Relaxed structures: TiMoTe4

A uniaxial stress strained TiMoTe4 along [1-100]. Positive strain is tensile. The atoms and the rest of the lattice relaxed, so that the only stress is the imposed one.

TiMoTe4 (P-6m2), -1% uniaxial strain along [1-100], relaxed in rev-vdW-DF2 (VASP):
{"group": "Amm2", "cell": {"a": 13.824, "b": 3.633, "c": 6.211}, "sites": [["Mo", "2b", 0.5, 0, 0.6668], ["Te", "4c", 0.1314, 0, 0.6683], ["Te", "4c", 0.3708, 0, 0.3325], ["Ti", "2a", 0, 0, 0.3317]]}

TiMoTe4 (P-6m2), +1% uniaxial strain along [1-100], relaxed in rev-vdW-DF2 (VASP):
{"group": "Amm2", "cell": {"a": 13.737, "b": 3.612, "c": 6.337}, "sites": [["Mo", "2b", 0.5, 0, 0.3334], ["Te", "4c", 0.1313, 0, 0.3347], ["Te", "4c", 0.3707, 0, 0.6658], ["Ti", "2a", 0, 0, 0.6658]]}

TiMoTe4 (P-6m2), +2% uniaxial strain along [1-100], relaxed in rev-vdW-DF2 (VASP):
{"group": "Amm2", "cell": {"a": 13.707, "b": 3.602, "c": 6.4}, "sites": [["Mo", "2b", 0.5, 0, 0.3335], ["Te", "4c", 0.1313, 0, 0.3357], ["Te", "4c", 0.3707, 0, 0.6649], ["Ti", "2a", 0, 0, 0.6653]]}

TiMoTe4 (P-6m2), +2% uniaxial strain along [1-100], other dimensions held, relaxed in rev-vdW-DF2 (VASP):
{"group": "Amm2", "cell": {"a": 13.772, "b": 3.622, "c": 6.4}, "sites": [["Mo", "2b", 0.5, 0, 0.3335], ["Te", "4c", 0.1306, 0, 0.3351], ["Te", "4c", 0.3715, 0, 0.6653], ["Ti", "2a", 0, 0, 0.6656]]}
